Relaxed structures: Mg4SeTe3

In Mg4SeTe3, every Mg atom was replaced by Ca, Ni or Zn. Each began in the structure of Mg4SeTe3, and the atoms and the lattice relaxed within its symmetry.

Mg4SeTe3 (R3m), relaxed in HISS:
{"group": "R3m", "cell": {"a": 4.468, "c": 43.882}, "sites": [["Mg", "3a", 0, 0, 0.0001], ["Mg", "3a", 0, 0, 0.2589], ["Mg", "3a", 0, 0, 0.5058], ["Mg", "3a", 0, 0, 0.7529], ["Se", "3a", 0, 0, 0.3174], ["Te", "3a", 0, 0, 0.0636], ["Te", "3a", 0, 0, 0.5694], ["Te", "3a", 0, 0, 0.8165]]}

Ca4SeTe3 (R3m), relaxed in PBEsol:
{"group": "R3m", "cell": {"a": 4.841, "c": 48.041}, "sites": [["Ca", "3a", 0, 0, 0], ["Ca", "3a", 0, 0, 0.2471], ["Ca", "3a", 0, 0, 0.4938], ["Ca", "3a", 0, 0, 0.7407], ["Se", "3a", 0, 0, 0.6822], ["Te", "3a", 0, 0, 0.1838], ["Te", "3a", 0, 0, 0.4305], ["Te", "3a", 0, 0, 0.9371]]}

Ca4SeTe3 (R3m), relaxed in HISS:
{"group": "R3m", "cell": {"a": 4.903, "c": 48.512}, "sites": [["Ca", "3a", 0, 0, 0.0002], ["Ca", "3a", 0, 0, 0.259], ["Ca", "3a", 0, 0, 0.5061], ["Ca", "3a", 0, 0, 0.753], ["Se", "3a", 0, 0, 0.3175], ["Te", "3a", 0, 0, 0.0633], ["Te", "3a", 0, 0, 0.5694], ["Te", "3a", 0, 0, 0.8163]]}

Ca4SeTe3 (R3m), relaxed in HSE06:
{"group": "R3m", "cell": {"a": 4.906, "c": 48.54}, "sites": [["Ca", "3a", 0, 0, 0.0002], ["Ca", "3a", 0, 0, 0.259], ["Ca", "3a", 0, 0, 0.5061], ["Ca", "3a", 0, 0, 0.753], ["Se", "3a", 0, 0, 0.3175], ["Te", "3a", 0, 0, 0.0632], ["Te", "3a", 0, 0, 0.5694], ["Te", "3a", 0, 0, 0.8163]]}

Ni4SeTe3 (R3m), unstable to distortion according to a learned potential, relaxed in PBEsol:
{"group": "R3m", "cell": {"a": 3.886, "c": 38.425}, "sites": [["Ni", "3a", 0, 0, 0.0025], ["Ni", "3a", 0, 0, 0.2479], ["Ni", "3a", 0, 0, 0.4941], ["Ni", "3a", 0, 0, 0.7378], ["Se", "3a", 0, 0, 0.6792], ["Te", "3a", 0, 0, 0.1844], ["Te", "3a", 0, 0, 0.4308], ["Te", "3a", 0, 0, 0.9386]]}

Ni4SeTe3 (R3m), unstable to distortion according to a learned potential, relaxed in HISS (doubtful: it relaxed to a cell whose proportions differ from the given one's by over 8%):
{"group": "R3m", "cell": {"a": 3.98, "c": 36.209}, "sites": [["Ni", "3a", 0, 0, 0.2614], ["Ni", "3a", 0, 0, 0.502], ["Ni", "3a", 0, 0, 0.7529], ["Ni", "3a", 0, 0, 0.9951], ["Se", "3a", 0, 0, 0.3234], ["Te", "3a", 0, 0, 0.0614], ["Te", "3a", 0, 0, 0.5683], ["Te", "3a", 0, 0, 0.8202]]}

Ni4SeTe3 (R3m), unstable to distortion according to a learned potential, relaxed in HSE06:
{"group": "R3m", "cell": {"a": 3.988, "c": 36.547}, "sites": [["Ni", "3a", 0, 0, 0.2617], ["Ni", "3a", 0, 0, 0.5025], ["Ni", "3a", 0, 0, 0.7525], ["Ni", "3a", 0, 0, 0.9951], ["Se", "3a", 0, 0, 0.3232], ["Te", "3a", 0, 0, 0.0616], ["Te", "3a", 0, 0, 0.5687], ["Te", "3a", 0, 0, 0.8194]]}

Zn4SeTe3 (R3m), relaxed in HISS:
{"group": "R3m", "cell": {"a": 4.245, "c": 41.543}, "sites": [["Se", "3a", 0, 0, 0.3171], ["Te", "3a", 0, 0, 0.0644], ["Te", "3a", 0, 0, 0.569], ["Te", "3a", 0, 0, 0.8167], ["Zn", "3a", 0, 0, 0.0007], ["Zn", "3a", 0, 0, 0.258], ["Zn", "3a", 0, 0, 0.5056], ["Zn", "3a", 0, 0, 0.7532]]}

Zn4SeTe3 (R3m), relaxed in HSE06:
{"group": "R3m", "cell": {"a": 4.272, "c": 41.801}, "sites": [["Se", "3a", 0, 0, 0.6829], ["Te", "3a", 0, 0, 0.1833], ["Te", "3a", 0, 0, 0.431], ["Te", "3a", 0, 0, 0.9356], ["Zn", "3a", 0, 0, 0.2468], ["Zn", "3a", 0, 0, 0.4944], ["Zn", "3a", 0, 0, 0.742], ["Zn", "3a", 0, 0, 0.9993]]}
